Computed properties of IrRh2Sn (I4/mmm)

The starting structure is that of Rh2CoSn (I4/mmm), with Co replaced by Ir.

The geometry is from PBEsol (Quantum ESPRESSO, 60 Ry cutoff) under symmetry constraints. Values from the machine-learned potential PET-MAD-S 1.6 follow a separate relaxation.

Computing times, on virtual CPUs of a shared server
Method | k-points | One run
PBEsol (Quantum ESPRESSO) | 14×14×14 | 2.9 min on 8 CPUs
r2SCAN (VASP) | 14×14×14 | not given
PET-MAD-S 1.6 | n/a | under 1 s on 1 CPU
One run is the wall time to compute the 4-atom cell from scratch, at fixed geometry with those k-points, plus any analysis of its bands, orbitals and charges, which differs between methods.

The density of states is a broadened average over interpolated bands, and can be 20% or more from the value at the Fermi level itself. The Fermi velocity is from interpolated bands, which at times puts it 10 to 20% too low.

The crystal is tetragonal (I4/mmm). Its primitive cell in POSCAR format:
IrRh2Sn
1.0
-1.9815 1.9815 3.8207
1.9815 -1.9815 3.8207
1.9815 1.9815 -3.8207
Rh Sn Ir
2 1 1
Direct
0.25 0.75 0.5
0.75 0.25 0.5
0.5 0.5 0
0 0 0

Property | PBEsol | PET-MAD-S 1.6
Formation energy (eV/atom) | −0.163 | −0.156
Volume per atom (Å³) | 15.00 | 15.12
Bulk modulus (GPa) | n/a | 217
Density of states at E_F (states/eV per atom) | 1.18 | n/a
Mean Fermi velocity (10⁵ m/s) | 2.2 | n/a

It has no band gap in PBEsol, and the states at the Fermi level are mainly Rh d and Ir d.

At 0 K, PET-MAD-S 1.6 finds no imaginary vibration in a supercell of 32 atoms.